Crystal record: LiRu4Co3O12 (Im-3)

The starting structure is that of NaRu4Cu3O12 (Im-3), with Cu replaced by Co, and Na replaced by Li.

Method
VASP relaxed the atoms and the lattice in PBE+U, with PBE PAW potentials (Li_sv, O, Co, Ru_pv), a 520 eV cutoff, Gaussian smearing of 0.05 eV, U = 3.32 eV on Co d and 4×4×4 k-points along the computed cell's own vectors. r2SCAN was run once at that geometry, with no U, from the same starting spins. The spins are collinear and spin–orbit coupling is left out, so no moment has an orbital part. An atom's moment is the part within a sphere round it, so the atoms' moments needn't add up to the cell's. In a test, such moments on V to Ni lay typically 0.2 to 0.4 μB from measured ordered moments. In a test, a search of spin orders like the one below ended with antiparallel spins for three in four known antiferromagnets, and with parallel ones for seven in eight ferromagnets.

Computing times, on virtual CPUs of a shared server
Method | k-points | Work | Runs | Total CPU time
PBE+U (VASP) | 4×4×4 | 1 cell of 20 atoms, relaxed | 12 | 14 h
r2SCAN (VASP) | 4×4×4 | 1 cell of 20 atoms, fixed geometry | 1 | 41 min
A total includes any relaxation, mostly from another method's geometry, and further runs for band edges, spin states, other properties or references, whose cells and meshes can differ.

In a metal, r2SCAN tends to overstate moments. The PBE+U formation energy is against the pure elements, each relaxed by the same method but with no U on Co. It includes the fitted corrections of Wang et al. (2021) that the Materials Project uses: −0.687 eV for each O and −1.638 eV for each Co. In a test on known compounds, such values lay typically 0.05 eV per atom from measured enthalpies, and over 0.18 in one case of ten. It doesn't show whether the crystal is stable against other compounds.

Structure
The crystal is cubic (Im-3). Its 20-atom cell in JSON:
{"lattice_angstrom": [[-3.7314, 3.7314, 3.7314], [3.7314, -3.7314, 3.7314], [3.7314, 3.7314, -3.7314]], "species": ["Li", "O", "O", "O", "O", "O", "O", "O", "O", "O", "O", "O", "O", "Co", "Co", "Co", "Ru", "Ru", "Ru", "Ru"], "fractional": [[0.0, 0.0, 0.0], [0.1781, 0.6878, 0.8659], [0.8219, 0.3122, 0.1341], [0.8219, 0.6878, 0.5097], [0.1341, 0.8219, 0.3122], [0.6878, 0.8659, 0.1781], [0.3122, 0.4903, 0.1781], [0.4903, 0.1781, 0.3122], [0.3122, 0.1341, 0.8219], [0.1781, 0.3122, 0.4903], [0.8659, 0.1781, 0.6878], [0.6878, 0.5097, 0.8219], [0.5097, 0.8219, 0.6878], [0.5, 0.5, 0.0], [0.5, 0.0, 0.5], [0.0, 0.5, 0.5], [0.0, 0.0, 0.5], [0.0, 0.5, 0.0], [0.5, 0.5, 0.5], [0.5, 0.0, 0.0]]}

Spin moments in μB, in the same order of atoms:
PBE+U: 0.00 −0.12 −0.12 −0.12 −0.12 −0.12 −0.12 −0.12 −0.12 −0.12 −0.12 −0.12 −0.12 2.36 2.36 2.36 −1.31 −1.31 −1.31 −1.31
r2SCAN: 0.00 0.09 0.09 0.09 0.09 0.09 0.09 0.09 0.09 0.09 0.09 0.09 0.09 1.74 1.74 1.74 0.54 0.54 0.54 0.54

Results
Net spin moment of the 20-atom cell: PBE+U gives 0.13 μB, r2SCAN gives 8.78 μB
Formation energy: PBE+U gives −1.424 eV/atom
Volume: PBE+U gives 10.39 Å³ per atom

In PBE+U the state given has antiparallel spins that don't cancel, and no gap or one of under 0.1 eV. Its spins started with sizes of 4 μB on Co and 2 μB on Ru. The crystal was first relaxed from a start with parallel spins, and two other patterns of signs were then tried at that geometry. The first state is the one given. The nearest other had antiparallel spins that don't cancel, with a net moment of 0.50 μB for this cell, and lay 47 meV per atom of Co or Ru above it. An order that wasn't tried may lie lower. The relaxation kept the symmetry of the atoms and their starting spins. Any distortions of under 0.02 Å were then averaged out. r2SCAN reached another spin state than PBE+U did.